Relaxed structures: Ti4ZrN4

Biaxial strain was applied to Ti4ZrN4 in the (001) plane. Positive strain is tensile. Indices refer to the conventional cell of the ordered crystal (I4/m). The atoms and the rest of the lattice relaxed, so that the only stress is the imposed one.

Ti4ZrN4 (I4/m), relaxed in r2SCAN:
{"group": "I4/m", "cell": {"a": 6.874, "c": 4.213}, "sites": [["N", "8h", 0.1038, 0.6918, 0], ["Ti", "8h", 0.1081, 0.6835, 0.5], ["Zr", "2a", 0, 0, 0]]}

Ti4ZrN4 (I4/m), -1.5% biaxial strain in the (001) plane, relaxed in r2SCAN:
{"group": "I4/m", "cell": {"a": 6.771, "c": 4.255}, "sites": [["N", "8h", 0.1044, 0.6909, 0], ["Ti", "8h", 0.1078, 0.6851, 0.5], ["Zr", "2a", 0, 0, 0]]}

Ti4ZrN4 (I4/m), -1.5% biaxial strain in the (001) plane, relaxed in PBEsol:
{"group": "I4/m", "cell": {"a": 6.719, "c": 4.23}, "sites": [["N", "8h", 0.1048, 0.6909, 0], ["Ti", "8h", 0.1086, 0.6845, 0.5], ["Zr", "2a", 0, 0, 0]]}

Ti4ZrN4 (I4/m), -1.5% biaxial strain in the (001) plane, relaxed in HSE06:
{"group": "I4/m", "cell": {"a": 6.737, "c": 4.226}, "sites": [["N", "8h", 0.1046, 0.6906, 0], ["Ti", "8h", 0.1082, 0.6841, 0.5], ["Zr", "2a", 0, 0, 0]]}

Ti4ZrN4 (I4/m), -3% biaxial strain in the (001) plane, relaxed in r2SCAN:
{"group": "I4/m", "cell": {"a": 6.668, "c": 4.316}, "sites": [["N", "8h", 0.1045, 0.69, 0], ["Ti", "8h", 0.1073, 0.6872, 0.5], ["Zr", "2a", 0, 0, 0]]}

Ti4ZrN4 (I4/m), -3% biaxial strain in the (001) plane, relaxed in PBEsol:
{"group": "I4/m", "cell": {"a": 6.616, "c": 4.28}, "sites": [["N", "8h", 0.1048, 0.6899, 0], ["Ti", "8h", 0.108, 0.6868, 0.5], ["Zr", "2a", 0, 0, 0]]}

Ti4ZrN4 (I4/m), -3% biaxial strain in the (001) plane, relaxed in HSE06:
{"group": "I4/m", "cell": {"a": 6.635, "c": 4.284}, "sites": [["N", "8h", 0.1048, 0.6897, 0], ["Ti", "8h", 0.1079, 0.686, 0.5], ["Zr", "2a", 0, 0, 0]]}

Ti4ZrN4 (I4/m), -4.5% biaxial strain in the (001) plane, relaxed in r2SCAN:
{"group": "I4/m", "cell": {"a": 6.565, "c": 4.381}, "sites": [["N", "8h", 0.1045, 0.6892, 0], ["Ti", "8h", 0.1064, 0.69, 0.5], ["Zr", "2a", 0, 0, 0]]}

Ti4ZrN4 (I4/m), -4.5% biaxial strain in the (001) plane, relaxed in PBEsol:
{"group": "I4/m", "cell": {"a": 6.514, "c": 4.336}, "sites": [["N", "8h", 0.1045, 0.6891, 0], ["Ti", "8h", 0.1072, 0.6895, 0.5], ["Zr", "2a", 0, 0, 0]]}

Ti4ZrN4 (I4/m), -4.5% biaxial strain in the (001) plane, relaxed in HSE06:
{"group": "I4/m", "cell": {"a": 6.532, "c": 4.365}, "sites": [["N", "8h", 0.1048, 0.689, 0], ["Ti", "8h", 0.1068, 0.6891, 0.5], ["Zr", "2a", 0, 0, 0]]}

Ti4ZrN4 (I4/m), -4.5% biaxial strain in the (001) plane, other dimensions held, relaxed in r2SCAN:
{"group": "I4/m", "cell": {"a": 6.565, "c": 4.213}, "sites": [["N", "8h", 0.1045, 0.6895, 0], ["Ti", "8h", 0.1066, 0.6893, 0.5], ["Zr", "2a", 0, 0, 0]]}

Ti4ZrN4 (I4/m), -4.5% biaxial strain in the (001) plane, other dimensions held, relaxed in PBEsol:
{"group": "I4/m", "cell": {"a": 6.514, "c": 4.193}, "sites": [["N", "8h", 0.1046, 0.6894, 0], ["Ti", "8h", 0.1072, 0.689, 0.5], ["Zr", "2a", 0, 0, 0]]}

Ti4ZrN4 (I4/m), -4.5% biaxial strain in the (001) plane, other dimensions held, relaxed in HSE06:
{"group": "I4/m", "cell": {"a": 6.532, "c": 4.183}, "sites": [["N", "8h", 0.1048, 0.6892, 0], ["Ti", "8h", 0.1071, 0.6883, 0.5], ["Zr", "2a", 0, 0, 0]]}
